Relaxed structures: YAl2In2N5

One point defect at a time was put into YAl2In2N5: N vacancy (next to 6 In); Al-on-In antisite (site 2 of 2); N interstitial. The perfect cell has 40 atoms. Its lattice was held, and the atoms relaxed.

YAl2In2N5 (R3m), relaxed in LDA (VASP):
{"group": "R3m", "cell": {"a": 3.147, "c": 38.413}, "sites": [["Al", "3a", 0, 0, 0.1957], ["Al", "3a", 0, 0, 0.8029], ["In", "3a", 0, 0, 0.0004], ["In", "3a", 0, 0, 0.4047], ["N", "3a", 0, 0, 0.1084], ["N", "3a", 0, 0, 0.2988], ["N", "3a", 0, 0, 0.4997], ["N", "3a", 0, 0, 0.7029], ["N", "3a", 0, 0, 0.8913], ["Y", "3a", 0, 0, 0.5952]]}

A neutral N vacancy (next to 6 In) in YAl2In2N5 (R3m), 40-atom cell, relaxed in LDA (VASP):
{"group": "R3m", "cell": {"a": 6.294, "c": 38.413}, "sites": [["Al", "3a", 0, 0, 0.1965], ["Al", "3a", 0, 0, 0.8039], ["Al", "9b", 0.0005, 0.5003, 0.8041], ["Al", "9b", 0.1679, 0.3358, 0.53], ["In", "3a", 0, 0, 0.595], ["In", "3a", 0, 0, 0.9995], ["In", "9b", 0.0012, 0.5006, 0.9999], ["In", "9b", 0.1685, 0.337, 0.9284], ["N", "3a", 0, 0, 0.1094], ["N", "3a", 0, 0, 0.5009], ["N", "3a", 0, 0, 0.7006], ["N", "3a", 0, 0, 0.8921], ["N", "9b", 0.0001, 0.5001, 0.7007], ["N", "9b", 0.0001, 0.5001, 0.5009], ["N", "9b", 0.1668, 0.3336, 0.2249], ["N", "9b", 0.1669, 0.3338, 0.6302], ["N", "9b", 0.1669, 0.3338, 0.4427], ["Y", "3a", 0, 0, 0.4054], ["Y", "9b", 0.0004, 0.5002, 0.4048]]}

A neutral Al-on-In antisite (site 2 of 2) in YAl2In2N5 (R3m), 40-atom cell, relaxed in LDA (VASP):
{"group": "R3m", "cell": {"a": 6.294, "c": 38.413}, "sites": [["Al", "3a", 0, 0, 0.0957], ["Al", "3a", 0, 0, 0.305], ["Al", "3a", 0, 0, 0.6962], ["Al", "9b", 0.006, 0.503, 0.6985], ["Al", "9b", 0.1674, 0.3348, 0.6378], ["In", "3a", 0, 0, 0.4983], ["In", "9b", 0.167, 0.334, 0.4285], ["In", "9b", 0.1676, 0.3352, 0.8321], ["N", "3a", 0, 0, 0.0005], ["N", "3a", 0, 0, 0.2011], ["N", "3a", 0, 0, 0.3916], ["N", "3a", 0, 0, 0.6085], ["N", "3a", 0, 0, 0.7973], ["N", "9b", 0.0004, 0.5002, 0.6089], ["N", "9b", 0.0017, 0.5008, 0.2005], ["N", "9b", 0.0169, 0.5084, 0.7947], ["N", "9b", 0.1691, 0.3383, 0.3344], ["N", "9b", 0.1762, 0.3524, 0.7273], ["Y", "3a", 0, 0, 0.904], ["Y", "9b", 0.1667, 0.3334, 0.238]]}

A neutral N interstitial in YAl2In2N5 (R3m), 40-atom cell, relaxed in LDA (VASP):
41
Lattice="-6.2939 0 0 3.147 -5.4507 0 3.147 -1.8169 12.8045" pbc="T T T"
N 1.639 -4.552 1.3
N -1.483 -4.529 1.283
N -3.073 -1.818 1.272
N 0.069 -1.82 1.301
Y -3.059 -3.627 2.665
Y -4.629 -0.886 2.655
Y -1.499 -0.916 2.686
Y 0.097 -3.621 2.801
N 1.759 -2.645 4.024
N 0.102 -5.444 4.16
N 3.234 -5.448 4.15
N -1.494 -2.726 4.155
Al 1.771 -4.599 5.241
Al -3.044 -1.774 5.188
Al 0.155 -1.7 5.228
Al -1.64 -4.594 5.266
N 0.57 -3.364 6.109
N -3.107 -3.668 6.398
N -4.637 -0.952 6.377
N -1.468 -0.947 6.37
N -0.498 -3.941 6.672
Al -1.663 -2.666 7.535
Al 1.725 -2.721 7.519
Al -0.157 -5.568 7.627
Al 3.079 -5.516 7.613
N 1.524 -4.59 8.603
N -3.141 -1.869 8.609
N -0.043 -1.893 8.606
N -1.698 -4.729 8.741
In -0.016 -3.682 9.995
In 1.576 -6.395 10.058
In 4.69 -6.43 10.099
In 3.14 -3.695 10.066
N 0.015 -5.485 11.386
N 3.141 -5.491 11.428
N -1.559 -2.765 11.378
N 1.591 -2.764 11.377
In -1.537 -4.565 12.763
In 1.615 -4.563 12.761
In -3.1 -1.835 12.759
In 0.04 -1.835 12.764
